CrFeB (Fmmm)

CrFeB was derived from MoFeB (Fmmm; itself made from Mn2B by substitution) by replacing Mo by Cr.

Method
We optimised the atoms and lattice with plane-wave PBE in VASP, keeping the symmetry. For comparison we relaxed it with the machine-learned potential PET-OMat-S.

Computing times, on virtual CPUs of a shared server
Method | k-points | One run
PBE (VASP) | 8×8×4 | 3.6 min on 6 CPUs
PET-OMat-S | n/a | under 1 s on 1 CPU
One run is the wall time to compute the 12-atom cell from scratch, at fixed geometry with those k-points, plus any analysis of its bands, orbitals and charges, which differs between methods.

The density of states is a broadened average over interpolated bands, and can be 20% or more from the value at the Fermi level itself. Bulk CrFeB was computed with one antiparallel order, which can lower its symmetry. At its relaxed geometry under PBE, the parallel order ends about 15 meV per magnetic atom higher, and no other order was tried.

Structure
The crystal is orthorhombic (Fmmm). Its 12-atom cell in extended XYZ format, in Å:
12
Lattice="-2.0933 0 -3.6623 2.0933 0 -3.6623 0 -7.0575 0" pbc="T T T"
B -1.047 -5.293 -1.831
B -1.047 -1.764 -1.831
B 1.047 -1.764 -1.831
B 1.047 -5.293 -1.831
Fe 0 -3.529 -1.211
Fe 0 -3.529 -6.114
Fe 0 0 -4.873
Fe 0 0 -2.452
Cr 0 -5.909 0
Cr 0 -1.149 0
Cr 0 -2.38 -3.662
Cr 0 -4.677 -3.662

Properties
Formation energy (eV/atom): PBE gives −0.316, PET-OMat-S gives −0.323
Volume per atom (Å³): PBE gives 9.02, PET-OMat-S gives 9.06
Bulk modulus (GPa): PET-OMat-S gives 223
Density of states within 0.4 eV of E_F (states/eV per atom): PBE gives 0.89

It has no band gap in PBE, and the states at the Fermi level are mainly Fe d and Cr d.

Stability
At 0 K, PET-OMat-S finds no imaginary vibration in a supercell of 48 atoms.